Mg4Cd3O7 (I4/mmm)

Mg4Cd3O7 was derived from Mg4Zn3O7 (I4/mmm; itself made from MgO by substitution) by replacing Zn by Cd.

How was it computed?
We optimised the atoms and lattice with plane-wave r2SCAN in VASP, keeping the symmetry. We then ran the hybrid HSE06 (VASP) on the result.

Computing times, on virtual CPUs of a shared Intel Xeon server
Method | k-points | One run
r2SCAN (VASP) | 10×10×10 | 3 min on 12 CPUs
r2SCAN+D3(BJ) (VASP) | 10×10×10 | 16 min on 4 CPUs
OFR2 (VASP) | 10×10×10 | 3.6 min on 4 CPUs
HSE06 (VASP) | 6×6×6 | 2 h on 16 CPUs
One run is the wall time to compute the 14-atom cell from scratch, at fixed geometry with those k-points, plus any analysis of its bands, orbitals and charges, which differs between methods.

For the thermal conductivity, force constants were fitted to randomly displaced supercells, with k-meshes of their own, for the phonons' Boltzmann equation with three-phonon, four-phonon and isotope scattering. The crystal is perfect, ordered and at its 0 K volume, and conduction and scattering by electrons are left out. With r2SCAN or PBEsol, half of about 90 measured crystals came within a fifth and nine in ten within a factor of 2, not counting the softest and most anharmonic, for which no value is given. Heat that tunnels between modes is added, by Wigner's formula. Where no program gave Born charges under r2SCAN, PBEsol's were used, which in eleven tests changed a value by up to 4%. Where vibrations are sensitive to thermal motion, as here, PBEsol has typically come out a sixth too low. A random alloy can conduct several times less than an ordered one, and tens of times less if its masses differ widely. A learned potential lacks long-range dipole forces, and is typically 10 to 25% from DFT.

Where are the atoms?
The crystal is tetragonal (I4/mmm). Its primitive cell in extended XYZ format, in Å:
14
Lattice="0 -3.1719 0 -3.1719 0 0 1.5859 -1.5859 -15.6097" pbc="T T T"
O 0 -3.172 -6.787
O -1.586 -1.586 -8.823
O 0 -3.172 -10.827
O -1.586 -1.586 -13.04
O -1.586 -1.586 0
O 0 -3.172 -2.57
O -1.586 -1.586 -4.782
Mg 0 -3.172 -4.745
Mg -1.586 -1.586 -6.799
Mg 0 -3.172 -8.811
Mg -1.586 -1.586 -10.864
Cd 0 -3.172 -13.143
Cd 0 0 0
Cd -1.586 -1.586 -2.467

What does the calculation predict?
Property | Method and value
Band gap (eV) | r2SCAN gives 0.78, HSE06 gives 1.60
Formation energy (eV/atom) | r2SCAN gives −2.186
Volume per atom (Å³) | r2SCAN gives 11.22
Mean lattice thermal conductivity at 300 K (W/(m K)) | r2SCAN gives 4.98

In r2SCAN the gap is indirect; the valence edge is mainly O p; the conduction edge is mainly Cd s, O p and O s. PBEsol in the program VASP disagrees on the band gap, giving 0.32 eV. Local-orbital AM05 in the program SIESTA disagrees on the band gap, giving 0.35 eV.

What is known of its stability?
At 0 K, r2SCAN finds no imaginary vibration at the zone centre.